Relaxed structures: Cs2LiGaH4F2

A uniaxial stress strained Cs2LiGaH4F2 along [001]. Positive strain is tensile. Indices refer to the conventional cell of the ordered crystal (C2/m). On the hexagonal axes of the simpler crystal in which F and H aren't told apart, [001] is of the type <0001>. The atoms and the rest of the lattice relaxed, so that the only stress is the imposed one.

Cs2LiGaH4F2 (C2/m), -2% uniaxial strain along [001], relaxed in PBEsol:
{"group": "C2/m", "cell": {"a": 10.633, "b": 6.034, "c": 4.858, "beta": 91.09}, "sites": [["Cs", "4i", 0.1708, 0.5, 0.7474], ["F", "4i", 0.1502, 0, 0.7337], ["Ga", "2a", 0, 0, 0], ["H", "8j", 0.0649, 0.2009, 0.2104], ["Li", "2c", 0, 0, 0.5]]}

Cs2LiGaH4F2 (C2/m), -1% uniaxial strain along [001], relaxed in PBEsol:
{"group": "C2/m", "cell": {"a": 10.624, "b": 6.027, "c": 4.908, "beta": 90.99}, "sites": [["Cs", "4i", 0.171, 0.5, 0.7481], ["F", "4i", 0.1496, 0, 0.7326], ["Ga", "2a", 0, 0, 0], ["H", "8j", 0.0653, 0.201, 0.208], ["Li", "2c", 0, 0, 0.5]]}

Cs2LiGaH4F2 (C2/m), +1% uniaxial strain along [001], relaxed in PBEsol:
{"group": "C2/m", "cell": {"a": 10.611, "b": 6.014, "c": 5.007, "beta": 90.71}, "sites": [["Cs", "4i", 0.1715, 0.5, 0.7495], ["F", "4i", 0.148, 0, 0.7297], ["Ga", "2a", 0, 0, 0], ["H", "8j", 0.0662, 0.2013, 0.2028], ["Li", "2c", 0, 0, 0.5]]}

Cs2LiGaH4F2 (C2/m), +2% uniaxial strain along [001], relaxed in PBEsol:
{"group": "C2/m", "cell": {"a": 10.606, "b": 6.008, "c": 5.056, "beta": 90.5}, "sites": [["Cs", "4i", 0.1716, 0.5, 0.7503], ["F", "4i", 0.1472, 0, 0.7276], ["Ga", "2a", 0, 0, 0], ["H", "8j", 0.0668, 0.2015, 0.1998], ["Li", "2c", 0, 0, 0.5]]}

Cs2LiGaH4F2 (C2/m), +2% uniaxial strain along [001], other dimensions held, relaxed in PBEsol:
{"group": "C2/m", "cell": {"a": 10.617, "b": 6.02, "c": 5.056, "beta": 90.88}, "sites": [["Cs", "4i", 0.1716, 0.5, 0.7502], ["F", "4i", 0.147, 0, 0.7295], ["Ga", "2a", 0, 0, 0], ["H", "8j", 0.0668, 0.2011, 0.2006], ["Li", "2c", 0, 0, 0.5]]}
